Relaxed structures: Ir2Rh

Films of Ir2Rh with (001) faces were cut to different thicknesses. Each has the bulk's composition, and bare surfaces. Indices refer to the conventional cell of the ordered crystal (Immm). On the cubic axes of the simpler crystal in which Rh and Ir aren't told apart, (001) is of the type {110}. The in-plane lattice was held at the bulk's, and all atoms relaxed.

The (001) surface of Ir2Rh (Immm), 4.0 Å film, relaxed in r2SCAN:
3
Lattice="2.708 0 0 0 3.8291 0 0 0 15.7107" pbc="T T F"
Ir 0 0 6.621
Rh 1.354 1.915 7.855
Ir 0 0 9.09

The (001) surface of Ir2Rh (Immm), 4.0 Å film, relaxed in PBEsol:
3
Lattice="2.6971 0 0 0 3.813 0 0 0 15.7107" pbc="T T F"
Ir 0 0 6.619
Rh 1.349 1.906 7.855
Ir 0 0 9.092

The (001) surface of Ir2Rh (Immm), 8.1 Å film, relaxed in r2SCAN:
6
Lattice="2.708 0 0 0 3.8291 0 0 0 19.7487" pbc="T T F"
Ir 0 0 6.633
Rh 1.354 1.915 7.834
Ir 0 0 9.197
Ir 1.354 1.915 10.552
Rh 0 0 11.915
Ir 1.354 1.915 13.116

The (001) surface of Ir2Rh (Immm), 8.1 Å film, relaxed in PBEsol:
6
Lattice="2.6971 0 0 0 3.813 0 0 0 19.7487" pbc="T T F"
Ir 0 0 6.642
Rh 1.349 1.906 7.842
Ir 0 0 9.207
Ir 1.349 1.906 10.542
Rh 0 0 11.907
Ir 1.349 1.906 13.106

The (001) surface of Ir2Rh (Immm), 12.1 Å film, relaxed in r2SCAN:
9
Lattice="2.708 0 0 0 3.8291 0 0 0 23.7866" pbc="T T F"
Ir 0 0 6.622
Rh 1.354 1.915 7.815
Ir 0 0 9.197
Ir 1.354 1.915 10.556
Rh 0 0 11.893
Ir 1.354 1.915 13.231
Ir 0 0 14.589
Rh 1.354 1.915 15.971
Ir 0 0 17.165

The (001) surface of Ir2Rh (Immm), 12.1 Å film, relaxed in PBEsol:
9
Lattice="2.6971 0 0 0 3.813 0 0 0 23.7866" pbc="T T F"
Ir 0 0 6.637
Rh 1.349 1.906 7.83
Ir 0 0 9.215
Ir 1.349 1.906 10.558
Rh 0 0 11.893
Ir 1.349 1.906 13.229
Ir 0 0 14.571
Rh 1.349 1.906 15.956
Ir 0 0 17.149

The (001) surface of Ir2Rh (Immm), 16.2 Å film, relaxed in r2SCAN:
12
Lattice="2.708 0 0 0 3.8291 0 0 0 27.8246" pbc="T T F"
Ir 0 0 6.614
Rh 1.354 1.915 7.795
Ir 0 0 9.191
Ir 1.354 1.915 10.54
Rh 0 0 11.876
Ir 1.354 1.915 13.236
Ir 0 0 14.589
Rh 1.354 1.915 15.949
Ir 0 0 17.285
Ir 1.354 1.915 18.633
Rh 0 0 20.03
Ir 1.354 1.915 21.211

The (001) surface of Ir2Rh (Immm), 16.2 Å film, relaxed in PBEsol:
12
Lattice="2.6971 0 0 0 3.813 0 0 0 27.8246" pbc="T T F"
Ir 0 0 6.639
Rh 1.349 1.906 7.817
Ir 0 0 9.216
Ir 1.349 1.906 10.55
Rh 0 0 11.883
Ir 1.349 1.906 13.242
Ir 0 0 14.583
Rh 1.349 1.906 15.941
Ir 0 0 17.274
Ir 1.349 1.906 18.609
Rh 0 0 20.008
Ir 1.349 1.906 21.186
